Relaxed structures: InGaAl2O6

One point defect at a time was put into InGaAl2O6: In-on-Al antisite (site 1 of 2); Ga vacancy; In vacancy. The perfect cell has 40 atoms. Its lattice was held, and the atoms relaxed.

A neutral In-on-Al antisite (site 1 of 2) in InGaAl2O6 (R3), 40-atom cell, relaxed in PBEsol (VASP):
{"group": "R3", "cell": {"a": 10.069, "c": 13.426}, "sites": [["Al", "3a", 0, 0, 0.8545], ["Al", "9b", 0.0058, 0.5033, 0.8499], ["Al", "9b", 0.1666, 0.8327, 0.9775], ["Ga", "3a", 0, 0, 0.1487], ["Ga", "9b", 0.1652, 0.8315, 0.4814], ["In", "3a", 0, 0, 0.3611], ["In", "3a", 0, 0, 0.6359], ["In", "9b", 0.1686, 0.3385, 0.6969], ["O", "9b", 0.0006, 0.3355, 0.2491], ["O", "9b", 0.0072, 0.8157, 0.5766], ["O", "9b", 0.0345, 0.6849, 0.0806], ["O", "9b", 0.0367, 0.1847, 0.0841], ["O", "9b", 0.1519, 0.0115, 0.758], ["O", "9b", 0.1525, 0.4672, 0.0867], ["O", "9b", 0.1639, 0.1572, 0.2446], ["O", "9b", 0.1643, 0.6669, 0.5811]]}

A neutral Ga vacancy in InGaAl2O6 (R3), 40-atom cell, spin-polarized, relaxed in PBEsol (VASP):
{"group": "R3", "cell": {"a": 10.069, "c": 13.426}, "sites": [["Al", "3a", 0, 0, 0.6458], ["Al", "3a", 0, 0, 0.853], ["Al", "9b", 0.0042, 0.5011, 0.643], ["Al", "9b", 0.1624, 0.8275, 0.1862], ["Ga", "9b", 0.003, 0.4971, 0.1494], ["In", "3a", 0, 0, 0.331], ["In", "9b", 0.1651, 0.8308, 0.6985], ["O", "9b", 0.0036, 0.3334, 0.5779], ["O", "9b", 0.009, 0.8397, 0.5811], ["O", "9b", 0.0311, 0.6797, 0.0883], ["O", "9b", 0.0424, 0.2081, 0.0826], ["O", "9b", 0.1488, 0.0162, 0.7523], ["O", "9b", 0.1543, 0.6695, 0.9169], ["O", "9b", 0.1573, 0.4715, 0.081], ["O", "9b", 0.1682, 0.6711, 0.5832]]}

A neutral In vacancy in InGaAl2O6 (R3), 40-atom cell, spin-polarized, relaxed in PBEsol (VASP):
{"group": "R3", "cell": {"a": 10.069, "c": 13.426}, "sites": [["Al", "3a", 0, 0, 0.644], ["Al", "3a", 0, 0, 0.8524], ["Al", "9b", 0.1661, 0.8301, 0.1857], ["Al", "9b", 0.1689, 0.8257, 0.9778], ["Ga", "3a", 0, 0, 0.1762], ["Ga", "9b", 0.0011, 0.5007, 0.1466], ["In", "9b", 0.1678, 0.3372, 0.6954], ["O", "9b", 0.004, 0.3365, 0.5806], ["O", "9b", 0.0079, 0.8387, 0.578], ["O", "9b", 0.0338, 0.6824, 0.0816], ["O", "9b", 0.0359, 0.1845, 0.086], ["O", "9b", 0.1416, 0.4522, 0.0838], ["O", "9b", 0.1479, 0.0149, 0.75], ["O", "9b", 0.1622, 0.6681, 0.5794], ["O", "9b", 0.1643, 0.6673, 0.9097]]}
